Relaxed structures: BaSnO3

In BaSnO3, one Ba atom in 8 was replaced by Li, In or Tl. All runs used one cell of 40 atoms, in which the atoms and the lattice relaxed.

Li substituting for Ba in BaSnO3 (Pm-3m), 1 in 8, relaxed in PBEsol (VASP):
40
Lattice="0.0096 0.0105 8.2576 8.2567 0.0096 0.0096 0.0096 8.2576 0.0105" pbc="T T T"
Ba 4.125 0.018 0.171
O 6.146 2.133 0.17
O 2.17 2.161 0.168
Ba 0.023 4.118 0.171
Ba 4.141 4.139 0.178
O 2.116 6.152 0.169
O 6.296 6.277 0.154
Sn 2.062 2.058 2.21
Sn 6.232 2.061 2.213
O 2.093 4.146 2.246
O 6.203 4.152 2.222
Sn 2.064 6.229 2.213
O 4.155 6.19 2.209
Sn 6.232 6.229 2.213
O 2.17 0.016 2.314
O 6.146 0.018 2.285
O 4.149 2.1 2.252
O 0.019 2.158 2.31
O 0.021 6.158 2.298
Ba 0.023 0.019 4.271
Ba 4.141 0.025 4.291
O 2.093 2.094 4.298
O 6.203 2.07 4.304
Ba 0.029 4.139 4.292
Ba 4.133 4.128 4.28
O 2.087 6.195 4.303
O 6.204 6.214 4.294
O 2.116 0.017 6.304
O 0.021 2.146 6.31
O 4.155 2.057 6.343
O 2.087 4.151 6.347
Sn 6.188 6.186 6.338
Sn 2.064 2.061 6.382
Sn 6.232 2.061 6.382
O 6.204 4.142 6.366
Sn 2.067 6.227 6.379
O 4.145 6.229 6.381
O 8.263 6.271 6.424
O 6.305 8.259 6.44
Li 7.749 7.706 7.859

In substituting for Ba in BaSnO3 (Pm-3m), 1 in 8, spin-polarized, relaxed in PBEsol (VASP):
{"group": "Amm2", "cell": {"a": 8.235, "b": 11.714, "c": 11.795}, "sites": [["Ba", "2a", 0, 0, 0.0086], ["Ba", "2a", 0, 0, 0.4936], ["Ba", "2b", 0.5, 0, 0.4972], ["Ba", "4d", 0, 0.2448, 0.2501], ["Ba", "4e", 0.5, 0.2435, 0.2478], ["In", "2b", 0.5, 0, 0.9391], ["O", "2a", 0, 0, 0.2594], ["O", "2a", 0, 0, 0.7786], ["O", "2b", 0.5, 0, 0.2552], ["O", "2b", 0.5, 0, 0.738], ["O", "4d", 0, 0.2391, 0.9825], ["O", "4e", 0.5, 0.2363, 0.5175], ["O", "8f", 0.2273, 0.126, 0.6271], ["O", "8f", 0.235, 0.129, 0.1305], ["O", "8f", 0.2547, 0.127, 0.376], ["O", "8f", 0.2923, 0.1165, 0.8826], ["Sn", "4c", 0.2453, 0, 0.7465], ["Sn", "4c", 0.2525, 0, 0.2488], ["Sn", "8f", 0.2524, 0.248, 0.0019]]}

Tl substituting for Ba in BaSnO3 (Pm-3m), 1 in 8, spin-polarized, relaxed in PBEsol (VASP):
{"group": "Pm-3m", "cell": {"a": 8.254}, "sites": [["Ba", "1a", 0, 0, 0], ["Ba", "3c", 0, 0.5, 0.5], ["Ba", "3d", 0, 0, 0.5], ["O", "12i", 0, 0.2504, 0.2504], ["O", "12j", 0.2501, 0.2501, 0.5], ["Sn", "8g", 0.2507, 0.2507, 0.2507], ["Tl", "1b", 0.5, 0.5, 0.5]]}
